Relaxed structures: C24H12F6

In C24H12F6, every F atom was replaced by Cl, Br or I. Each began in the structure of C24H12F6, and the atoms and the lattice relaxed within its symmetry.

C24H12F6 (P-1), relaxed in rVV10:
{"group": "P-1", "cell": {"a": 9.236, "b": 9.802, "c": 9.984, "alpha": 82.15, "beta": 72.6, "gamma": 85.4}, "sites": [["C", "2i", 0.0352, 0.3566, 0.2096], ["C", "2i", 0.0646, 0.2132, 0.2334], ["C", "2i", 0.0793, 0.5741, 0.69], ["C", "2i", 0.1154, 0.1165, 0.7324], ["C", "2i", 0.1225, 0.4317, 0.0843], ["C", "2i", 0.1274, 0.1296, 0.5864], ["C", "2i", 0.1762, 0.5109, 0.606], ["C", "2i", 0.1778, 0.1472, 0.134], ["C", "2i", 0.1919, 0.0102, 0.7909], ["C", "2i", 0.216, 0.0366, 0.5023], ["C", "2i", 0.2368, 0.3649, 0.9864], ["C", "2i", 0.2649, 0.2226, 0.011], ["C", "2i", 0.2864, 0.9108, 0.7077], ["C", "2i", 0.291, 0.4355, 0.5121], ["C", "2i", 0.2985, 0.9243, 0.5584], ["C", "2i", 0.3001, 0.4446, 0.3658], ["C", "2i", 0.3302, 0.7762, 0.925], ["C", "2i", 0.3687, 0.8012, 0.7648], ["C", "2i", 0.3724, 0.8279, 0.3274], ["C", "2i", 0.39, 0.8263, 0.4739], ["C", "2i", 0.3925, 0.3474, 0.5631], ["C", "2i", 0.4086, 0.369, 0.2767], ["C", "2i", 0.4818, 0.7211, 0.6755], ["C", "2i", 0.4919, 0.733, 0.5255], ["F", "2i", 0.1748, 0.7765, 0.9868], ["F", "2i", 0.2215, 0.8328, 0.3314], ["F", "2i", 0.3828, 0.6532, 0.9781], ["F", "2i", 0.3829, 0.8765, 0.9803], ["F", "2i", 0.4336, 0.7162, 0.2592], ["F", "2i", 0.4357, 0.9415, 0.2377], ["H", "2i", 0.0022, 0.8453, 0.6702], ["H", "2i", 0.0469, 0.1917, 0.7984], ["H", "2i", 0.0684, 0.2152, 0.54], ["H", "2i", 0.1002, 0.5422, 0.066], ["H", "2i", 0.1818, 0.0043, 0.9025], ["H", "2i", 0.1988, 0.0364, 0.1527], ["H", "2i", 0.2173, 0.51, 0.3263], ["H", "2i", 0.227, 0.0523, 0.3902], ["H", "2i", 0.3048, 0.4247, 0.8914], ["H", "2i", 0.3549, 0.1704, 0.9356], ["H", "2i", 0.3776, 0.337, 0.6756], ["H", "2i", 0.4064, 0.3747, 0.1682]]}
